Relaxed structures: ZnO2

The crystal structure of ZnO2 was changed from Pa-3 to anatase, rutile or fluorite. The composition was held, and the atoms and the lattice relaxed within each structure's symmetry.

ZnO2 (Pa-3), relaxed in r2SCAN (VASP):
{"group": "Pa-3", "cell": {"a": 4.882}, "sites": [["O", "8c", 0.0882, 0.5882, 0.9118], ["Zn", "4a", 0, 0, 0]]}

ZnO2 (Pa-3), relaxed in LDA (SIESTA):
{"group": "Pa-3", "cell": {"a": 4.805}, "sites": [["O", "8c", 0.0885, 0.5885, 0.9115], ["Zn", "4a", 0, 0, 0]]}

ZnO2 (I41/amd), unstable to distortion according to a learned potential, relaxed in r2SCAN (VASP):
{"group": "I4_1/amd", "origin": 2, "cell": {"a": 3.834, "c": 9.552}, "sites": [["O", "8e", 0, 0.25, 0.0732], ["Zn", "4a", 0, 0.25, 0.875]]}

ZnO2 (I41/amd), unstable to distortion according to a learned potential, relaxed in PBEsol (VASP):
{"group": "I4_1/amd", "origin": 2, "cell": {"a": 3.837, "c": 9.585}, "sites": [["O", "8e", 0, 0.25, 0.0729], ["Zn", "4a", 0, 0.25, 0.875]]}

ZnO2 (I41/amd), unstable to distortion according to a learned potential, relaxed in LDA (SIESTA):
{"group": "I4_1/amd", "origin": 2, "cell": {"a": 3.825, "c": 9.161}, "sites": [["O", "8e", 0, 0.25, 0.0823], ["Zn", "4a", 0, 0.25, 0.875]]}

ZnO2 (P42/mnm), relaxed in r2SCAN (VASP):
{"group": "P4_2/mnm", "cell": {"a": 4.568, "c": 2.999}, "sites": [["O", "4f", 0.1859, 0.8141, 0.5], ["Zn", "2a", 0, 0, 0]]}

ZnO2 (P42/mnm), relaxed in PBEsol (VASP):
{"group": "P4_2/mnm", "cell": {"a": 4.563, "c": 3.007}, "sites": [["O", "4f", 0.1866, 0.8134, 0.5], ["Zn", "2a", 0, 0, 0]]}

ZnO2 (P42/mnm), relaxed in LDA (SIESTA):
{"group": "P4_2/mnm", "cell": {"a": 4.477, "c": 3.011}, "sites": [["O", "4f", 0.1895, 0.8105, 0.5], ["Zn", "2a", 0, 0, 0]]}

ZnO2 (Fm-3m), relaxed in r2SCAN (VASP):
{"group": "Fm-3m", "cell": {"a": 4.89}, "sites": [["O", "8c", 0.25, 0.25, 0.25], ["Zn", "4a", 0, 0, 0]]}

ZnO2 (Fm-3m), relaxed in PBEsol (VASP):
{"group": "Fm-3m", "cell": {"a": 4.88}, "sites": [["O", "8c", 0.25, 0.25, 0.25], ["Zn", "4a", 0, 0, 0]]}

ZnO2 (Fm-3m), relaxed in LDA (SIESTA):
{"group": "Fm-3m", "cell": {"a": 4.824}, "sites": [["O", "8c", 0.25, 0.25, 0.25], ["Zn", "4a", 0, 0, 0]]}
